Computed properties of CaZnO2 (P-6m2)

CaZnO2 was built from MgZnO2 (P-6m2; itself made from MgO by substitution) by replacing Mg by Cu, then replacing Cu by Ca.

The geometry is from PBE (VASP, 520 eV cutoff) under symmetry constraints. Single-point runs followed with the hybrid HSE03 (our DFT code). Values from the machine-learned potential MACE-MPA-0 follow a separate relaxation.

Computing times, on virtual CPUs of a shared Intel Xeon (Granite Rapids) server
Method | k-points | One run
PBE (VASP) | 12×12×9 | not given
r2SCAN (our DFT code) | 12×12×9 | 26 s on 1 CPU
HSE03 (our DFT code) | 7×7×5 | 95 s on 1 CPU
MACE-MPA-0 | n/a | under 1 s on 1 CPU
One run is the wall time to compute the 4-atom cell from scratch, at fixed geometry with those k-points, plus any analysis of its bands, orbitals and charges, which differs between methods.

A machine-learned potential finds that this structure, once disturbed, distorts and gains at least 75 meV per atom. The HSE03 k-mesh misses a band edge, which was reached by a step of 0.15 eV along the PBE bands.

The crystal is hexagonal (P-6m2). Its primitive cell in JSON:
{"lattice_angstrom": [[3.7986, 0.0, 0.0], [-1.8993, 3.2897, 0.0], [0.0, 0.0, 4.609]], "species": ["O", "O", "Ca", "Zn"], "fractional": [[0.6667, 0.3333, 0.0], [0.3333, 0.6667, 0.5], [0.6667, 0.3333, 0.5], [0.3333, 0.6667, 0.0]]}

Ca has 5 O at 2.19 to 2.30 Å; Zn has 5 O at 2.19 to 2.30 Å.

Band gap (eV): PBE gives 0.73, HSE03 gives 1.96
Formation energy (eV/atom): PBE gives −2.032, MACE-MPA-0 gives −2.170
Volume per atom (Å³): PBE gives 14.40, MACE-MPA-0 gives 14.34
Bulk modulus (GPa): PBE gives 101, MACE-MPA-0 gives 100
Harmonic-mean electron mass (m_e): PBE gives 0.192
Harmonic-mean hole mass (m_e): PBE gives 1.17

In PBE the gap is indirect; the valence edge is mainly O p; the conduction edge is mainly Zn s and O s.

At 0 K, PBE finds it unstable, with imaginary vibration at the zone centre (down to 142i cm⁻¹).